Relaxed structures: Mg2Ge

In Mg2Ge, one Mg atom in 16 was replaced by Ga, Ag or In. All runs used one cell of 24 atoms, in which the atoms and the lattice relaxed.

Mg2Ge (Fm-3m), relaxed in MS2 (VASP):
{"group": "Fm-3m", "cell": {"a": 6.346}, "sites": [["Ge", "4a", 0, 0, 0], ["Mg", "8c", 0.25, 0.25, 0.25]]}

Ga substituting for Mg in Mg2Ge (Fm-3m), 1 in 16, relaxed in r2SCAN (VASP):
{"group": "F-43m", "cell": {"a": 12.684}, "sites": [["Ga", "4d", 0.25, 0.25, 0.75], ["Ge", "16e", 0.1251, 0.1251, 0.1251], ["Ge", "16e", 0.1261, 0.1261, 0.6261], ["Mg", "4a", 0, 0, 0], ["Mg", "4b", 0, 0, 0.5], ["Mg", "4c", 0.25, 0.25, 0.25], ["Mg", "24f", 0, 0, 0.2489], ["Mg", "24g", 0.0004, 0.25, 0.75]]}

Ga substituting for Mg in Mg2Ge (Fm-3m), 1 in 16, relaxed in PBEsol (GPAW):
{"group": "F-43m", "cell": {"a": 12.707}, "sites": [["Ga", "4d", 0.25, 0.25, 0.75], ["Ge", "16e", 0.125, 0.125, 0.125], ["Ge", "16e", 0.1264, 0.1264, 0.6264], ["Mg", "4a", 0, 0, 0], ["Mg", "4b", 0, 0, 0.5], ["Mg", "4c", 0.25, 0.25, 0.25], ["Mg", "24f", 0, 0, 0.2491], ["Mg", "24g", 0.0002, 0.25, 0.75]]}

Ga substituting for Mg in Mg2Ge (Fm-3m), 1 in 16, relaxed in PBEsol+D3(BJ) (VASP):
{"group": "F-43m", "cell": {"a": 12.545}, "sites": [["Ga", "4d", 0.25, 0.25, 0.75], ["Ge", "16e", 0.125, 0.125, 0.125], ["Ge", "16e", 0.1264, 0.1264, 0.6264], ["Mg", "4a", 0, 0, 0], ["Mg", "4b", 0, 0, 0.5], ["Mg", "4c", 0.25, 0.25, 0.25], ["Mg", "24f", 0, 0, 0.2491], ["Mg", "24g", 0.0001, 0.25, 0.75]]}

Ga substituting for Mg in Mg2Ge (Fm-3m), 1 in 16, relaxed in MS2 (VASP):
{"group": "F-43m", "cell": {"a": 12.656}, "sites": [["Ga", "4d", 0.25, 0.25, 0.75], ["Ge", "16e", 0.1251, 0.1251, 0.1251], ["Ge", "16e", 0.1256, 0.1256, 0.6256], ["Mg", "4a", 0, 0, 0], ["Mg", "4b", 0, 0, 0.5], ["Mg", "4c", 0.25, 0.25, 0.25], ["Mg", "24f", 0, 0, 0.2488], ["Mg", "24g", 0.0005, 0.25, 0.75]]}

Ga substituting for Mg in Mg2Ge (Fm-3m), 1 in 16, relaxed in LDA (CP2K):
{"group": "F-43m", "cell": {"a": 12.676}, "sites": [["Ga", "4d", 0.25, 0.25, 0.75], ["Ge", "16e", 0.125, 0.125, 0.125], ["Ge", "16e", 0.1265, 0.1265, 0.6265], ["Mg", "4a", 0, 0, 0], ["Mg", "4b", 0, 0, 0.5], ["Mg", "4c", 0.25, 0.25, 0.25], ["Mg", "24f", 0, 0, 0.2499], ["Mg", "24g", 0.0002, 0.25, 0.75]]}

Ag substituting for Mg in Mg2Ge (Fm-3m), 1 in 16, spin-polarized, relaxed in r2SCAN (VASP):
{"group": "F-43m", "cell": {"a": 12.69}, "sites": [["Ag", "4d", 0.25, 0.25, 0.75], ["Ge", "16e", 0.1236, 0.1236, 0.6236], ["Ge", "16e", 0.1253, 0.1253, 0.1253], ["Mg", "4a", 0, 0, 0], ["Mg", "4b", 0, 0, 0.5], ["Mg", "4c", 0.25, 0.25, 0.25], ["Mg", "24f", 0, 0, 0.2503], ["Mg", "24g", 0.0058, 0.25, 0.75]]}

Ag substituting for Mg in Mg2Ge (Fm-3m), 1 in 16, spin-polarized, relaxed in PBEsol (GPAW):
{"group": "F-43m", "cell": {"a": 12.701}, "sites": [["Ag", "4d", 0.25, 0.25, 0.75], ["Ge", "16e", 0.1242, 0.1242, 0.6242], ["Ge", "16e", 0.1254, 0.1254, 0.1254], ["Mg", "4a", 0, 0, 0], ["Mg", "4b", 0, 0, 0.5], ["Mg", "4c", 0.25, 0.25, 0.25], ["Mg", "24f", 0, 0, 0.2504], ["Mg", "24g", 0.0058, 0.25, 0.75]]}

Ag substituting for Mg in Mg2Ge (Fm-3m), 1 in 16, spin-polarized, relaxed in PBEsol+D3(BJ) (VASP):
{"group": "F-43m", "cell": {"a": 12.542}, "sites": [["Ag", "4d", 0.25, 0.25, 0.75], ["Ge", "16e", 0.1241, 0.1241, 0.6241], ["Ge", "16e", 0.1254, 0.1254, 0.1254], ["Mg", "4a", 0, 0, 0], ["Mg", "4b", 0, 0, 0.5], ["Mg", "4c", 0.25, 0.25, 0.25], ["Mg", "24f", 0, 0, 0.2503], ["Mg", "24g", 0.0056, 0.25, 0.75]]}

Ag substituting for Mg in Mg2Ge (Fm-3m), 1 in 16, spin-polarized, relaxed in LDA (CP2K):
{"group": "F-43m", "cell": {"a": 12.646}, "sites": [["Ag", "4d", 0.25, 0.25, 0.75], ["Ge", "16e", 0.1244, 0.1244, 0.6244], ["Ge", "16e", 0.1254, 0.1254, 0.1254], ["Mg", "4a", 0, 0, 0], ["Mg", "4b", 0, 0, 0.5], ["Mg", "4c", 0.25, 0.25, 0.25], ["Mg", "24f", 0, 0, 0.2507], ["Mg", "24g", 0.006, 0.25, 0.75]]}

In substituting for Mg in Mg2Ge (Fm-3m), 1 in 16, relaxed in r2SCAN (VASP):
{"group": "F-43m", "cell": {"a": 12.753}, "sites": [["Ge", "16e", 0.1232, 0.1232, 0.6232], ["Ge", "16e", 0.1249, 0.1249, 0.1249], ["In", "4d", 0.25, 0.25, 0.75], ["Mg", "4a", 0, 0, 0], ["Mg", "4b", 0, 0, 0.5], ["Mg", "4c", 0.25, 0.25, 0.25], ["Mg", "24f", 0, 0, 0.2491], ["Mg", "24g", 0.0011, 0.25, 0.25]]}

In substituting for Mg in Mg2Ge (Fm-3m), 1 in 16, relaxed in PBEsol (GPAW):
{"group": "F-43m", "cell": {"a": 12.769}, "sites": [["Ge", "16e", 0.1235, 0.1235, 0.6235], ["Ge", "16e", 0.1249, 0.1249, 0.1249], ["In", "4d", 0.25, 0.25, 0.75], ["Mg", "4a", 0, 0, 0], ["Mg", "4b", 0, 0, 0.5], ["Mg", "4c", 0.25, 0.25, 0.25], ["Mg", "24f", 0, 0, 0.249], ["Mg", "24g", 0.0011, 0.25, 0.25]]}

In substituting for Mg in Mg2Ge (Fm-3m), 1 in 16, relaxed in PBEsol+D3(BJ) (VASP):
{"group": "F-43m", "cell": {"a": 12.609}, "sites": [["Ge", "16e", 0.1233, 0.1233, 0.6233], ["Ge", "16e", 0.1249, 0.1249, 0.1249], ["In", "4d", 0.25, 0.25, 0.75], ["Mg", "4a", 0, 0, 0], ["Mg", "4b", 0, 0, 0.5], ["Mg", "4c", 0.25, 0.25, 0.25], ["Mg", "24f", 0, 0, 0.2489], ["Mg", "24g", 0.0011, 0.25, 0.25]]}

In substituting for Mg in Mg2Ge (Fm-3m), 1 in 16, relaxed in MS2 (VASP):
{"group": "F-43m", "cell": {"a": 12.733}, "sites": [["Ge", "16e", 0.1242, 0.1242, 0.6242], ["Ge", "16e", 0.125, 0.125, 0.125], ["In", "4d", 0.25, 0.25, 0.75], ["Mg", "4a", 0, 0, 0], ["Mg", "4b", 0, 0, 0.5], ["Mg", "4c", 0.25, 0.25, 0.25], ["Mg", "24f", 0, 0, 0.2492], ["Mg", "24g", 0.0013, 0.25, 0.25]]}

In substituting for Mg in Mg2Ge (Fm-3m), 1 in 16, relaxed in LDA (CP2K):
{"group": "F-43m", "cell": {"a": 12.726}, "sites": [["Ge", "16e", 0.1235, 0.1235, 0.6235], ["Ge", "16e", 0.1249, 0.1249, 0.1249], ["In", "4d", 0.25, 0.25, 0.75], ["Mg", "4a", 0, 0, 0], ["Mg", "4b", 0, 0, 0.5], ["Mg", "4c", 0.25, 0.25, 0.25], ["Mg", "24f", 0, 0, 0.2494], ["Mg", "24g", 0.0003, 0.25, 0.25]]}
